Relaxed structures: Pd3In7

In Pd3In7, one In atom in 28 (4-fold site) was replaced by Cd or Sn. All runs used one cell of 40 atoms, in which the atoms and the lattice relaxed.

Pd3In7 (Im-3m), relaxed in r2SCAN-L (VASP):
{"group": "Im-3m", "cell": {"a": 9.57}, "sites": [["In", "12d", 0, 0.25, 0.5], ["In", "16f", 0.1628, 0.1628, 0.1628], ["Pd", "12e", 0, 0, 0.3474]]}

Cd substituting for In (4-fold site) in Pd3In7 (Im-3m), 1 in 28, relaxed in r2SCAN (VASP):
{"group": "P-4m2", "cell": {"a": 9.494, "c": 9.53}, "sites": [["Cd", "1b", 0.5, 0.5, 0], ["In", "1a", 0, 0, 0], ["In", "1c", 0.5, 0.5, 0.5], ["In", "1d", 0, 0, 0.5], ["In", "4j", 0, 0.2504, 0.7502], ["In", "4k", 0.2523, 0.5, 0.757], ["In", "8l", 0.162, 0.3376, 0.4141], ["In", "8l", 0.1635, 0.3373, 0.0892], ["Pd", "2g", 0, 0.5, 0.6007], ["Pd", "2g", 0, 0.5, 0.9048], ["Pd", "4j", 0, 0.1525, 0.2501], ["Pd", "4k", 0.3465, 0.5, 0.2533]]}

Cd substituting for In (4-fold site) in Pd3In7 (Im-3m), 1 in 28, relaxed in PBEsol (VASP):
{"group": "P-4m2", "cell": {"a": 9.42, "c": 9.442}, "sites": [["Cd", "1b", 0.5, 0.5, 0], ["In", "1a", 0, 0, 0], ["In", "1c", 0.5, 0.5, 0.5], ["In", "1d", 0, 0, 0.5], ["In", "4j", 0, 0.2503, 0.7504], ["In", "4k", 0.2522, 0.5, 0.7567], ["In", "8l", 0.1621, 0.3376, 0.4142], ["In", "8l", 0.1635, 0.3373, 0.089], ["Pd", "2g", 0, 0.5, 0.601], ["Pd", "2g", 0, 0.5, 0.9044], ["Pd", "4j", 0, 0.1523, 0.2502], ["Pd", "4k", 0.3468, 0.5, 0.2529]]}

Cd substituting for In (4-fold site) in Pd3In7 (Im-3m), 1 in 28, relaxed in r2SCAN-L (VASP):
{"group": "P-4m2", "cell": {"a": 9.554, "c": 9.584}, "sites": [["Cd", "1b", 0.5, 0.5, 0], ["In", "1a", 0, 0, 0], ["In", "1c", 0.5, 0.5, 0.5], ["In", "1d", 0, 0, 0.5], ["In", "4j", 0, 0.2504, 0.7512], ["In", "4k", 0.2523, 0.5, 0.7563], ["In", "8l", 0.162, 0.3375, 0.4142], ["In", "8l", 0.1637, 0.3372, 0.0891], ["Pd", "2g", 0, 0.5, 0.6004], ["Pd", "2g", 0, 0.5, 0.905], ["Pd", "4j", 0, 0.1528, 0.2502], ["Pd", "4k", 0.3463, 0.5, 0.2532]]}

Sn substituting for In (4-fold site) in Pd3In7 (Im-3m), 1 in 28, relaxed in r2SCAN (VASP):
{"group": "P-4m2", "cell": {"a": 9.517, "c": 9.509}, "sites": [["In", "1a", 0, 0, 0], ["In", "1c", 0.5, 0.5, 0.5], ["In", "1d", 0, 0, 0.5], ["In", "4j", 0, 0.2498, 0.7491], ["In", "4k", 0.2486, 0.5, 0.747], ["In", "8l", 0.1617, 0.3374, 0.0865], ["In", "8l", 0.1626, 0.3372, 0.4114], ["Pd", "2g", 0, 0.5, 0.5961], ["Pd", "2g", 0, 0.5, 0.9008], ["Pd", "4j", 0, 0.1518, 0.2498], ["Pd", "4k", 0.3484, 0.5, 0.2476], ["Sn", "1b", 0.5, 0.5, 0]]}

Sn substituting for In (4-fold site) in Pd3In7 (Im-3m), 1 in 28, relaxed in PBEsol (VASP):
{"group": "P-4m2", "cell": {"a": 9.439, "c": 9.433}, "sites": [["In", "1a", 0, 0, 0], ["In", "1c", 0.5, 0.5, 0.5], ["In", "1d", 0, 0, 0.5], ["In", "4j", 0, 0.2498, 0.7491], ["In", "4k", 0.2486, 0.5, 0.7472], ["In", "8l", 0.1619, 0.3374, 0.0865], ["In", "8l", 0.1627, 0.3371, 0.4116], ["Pd", "2g", 0, 0.5, 0.5964], ["Pd", "2g", 0, 0.5, 0.9007], ["Pd", "4j", 0, 0.1517, 0.2498], ["Pd", "4k", 0.3487, 0.5, 0.2478], ["Sn", "1b", 0.5, 0.5, 0]]}

Sn substituting for In (4-fold site) in Pd3In7 (Im-3m), 1 in 28, relaxed in r2SCAN-L (VASP):
{"group": "P-4m2", "cell": {"a": 9.574, "c": 9.565}, "sites": [["In", "1a", 0, 0, 0], ["In", "1c", 0.5, 0.5, 0.5], ["In", "1d", 0, 0, 0.5], ["In", "4j", 0, 0.2497, 0.7478], ["In", "4k", 0.2486, 0.5, 0.7468], ["In", "8l", 0.1619, 0.3373, 0.0862], ["In", "8l", 0.1628, 0.337, 0.4113], ["Pd", "2g", 0, 0.5, 0.5955], ["Pd", "2g", 0, 0.5, 0.9009], ["Pd", "4j", 0, 0.1522, 0.2498], ["Pd", "4k", 0.3479, 0.5, 0.2476], ["Sn", "1b", 0.5, 0.5, 0]]}
